BeCdSiO4 (I-4)

This crystal was built from BeCdGeO4 (I-4) by replacing Ge by Si.

The geometry is from HSE06 (VASP, 520 eV cutoff) under symmetry constraints. Single-point runs followed with G0W0@r2SCAN (VASP). Values from r2SCAN (VASP) follow a separate relaxation.

Computing times, on virtual CPUs of a shared Intel Xeon server
Method | k-points | One run
HSE06 (VASP) | 3×3×3 | 3.6 min on 1 CPU
r2SCAN (VASP) | 7×7×7 | 2.7 min on 1 CPU
TM (VASP) | 7×7×7 | 2 min on 1 CPU
DD-RSH-CAM (VASP) | 4×4×4 | 5.6 min on 6 CPUs
G0W0@r2SCAN (VASP) | 4×4×4 | 19 min on 16 CPUs
evGW0@r2SCAN (VASP) | 4×4×4 | 28 min on 16 CPUs
RPA@r2SCAN (VASP) | n/a | 44 min on 16 CPUs
G0W0+BSE (VASP) | 6×6×6 | 11 min on 16 CPUs
One run is the wall time to compute the 7-atom cell from scratch, at fixed geometry with those k-points, plus any analysis of its bands, orbitals and charges, which differs between methods. One run of DD-RSH-CAM (VASP) leaves out the run for its permittivity. Semilocal runs correct the energies, forces and stresses of HSE06 (VASP) for a coarse k-mesh, and a single run's time leaves them out. The time of a method with +BSE in its name includes its semilocal bands and screening, but not the run whose gap it borrows. The RPA's time for a cell covers about twenty starts of its program, on the primitive cell and several k-meshes, which count as one run.

The G0W0@r2SCAN gap is rough, as its basis and k-mesh aren't fully converged. The HSE06 k-mesh is coarse, which can put its gap about 0.05 eV off.

{"space_group": "I-4 (No. 82)", "abc_angstrom": [4.691, 4.691, 7.242], "angles": [90, 90, 90], "sites": [["Be", "2d", 0.5, 0, 0.25], ["O", "8g", 0.3572, 0.2492, 0.1257], ["Si", "2b", 0, 0, 0.5], ["Cd", "2a", 0, 0, 0]]}

Be has 4 O at 1.62 Å; Cd has 4 O at 2.24 Å; Si has 4 O at 1.63 Å.

Property | HSE06 | G0W0@r2SCAN | r2SCAN
Band gap (eV) | 4.83 | 5.56 | 3.67
Formation energy (eV/atom) | −2.452 | n/a | −2.567
Volume per atom (Å³) | 11.38 | n/a | 11.34
Bulk modulus (GPa) | 122 | n/a | 120
Harmonic-mean electron mass (m_e) | 0.432 | n/a | 0.430
Harmonic-mean hole mass (m_e) | 1.78 | n/a | 1.88

In HSE06 the gap is indirect; the conduction edge is mainly Cd s and O s. The self-consistent evGW0@r2SCAN in the program VASP gives a band gap of 5.78 eV. Excitons were added by the Bethe-Salpeter equation (G0W0+BSE, in VASP), on r2SCAN bands moved rigidly to the gap of G0W0@r2SCAN. The equation's k-mesh and limited bands can put its refractive index 5% off, or 10% near the absorption edge. Too narrow a borrowed gap puts the excitons too low by as much, and an index too high. In G0W0+BSE, the mean refractive index at 589 nm is 1.77.

At 0 K, PBEsol in the program VASP finds no imaginary vibration at the zone centre. The RPA's numerical error is about 5 meV per atom in a crystal with a clear gap and 15 in one without, or at times three times that, so it doesn't resolve smaller differences. In RPA@r2SCAN (VASP), at the HSE06 geometry, this crystal's formation energy from the elements is −2.579 eV/atom.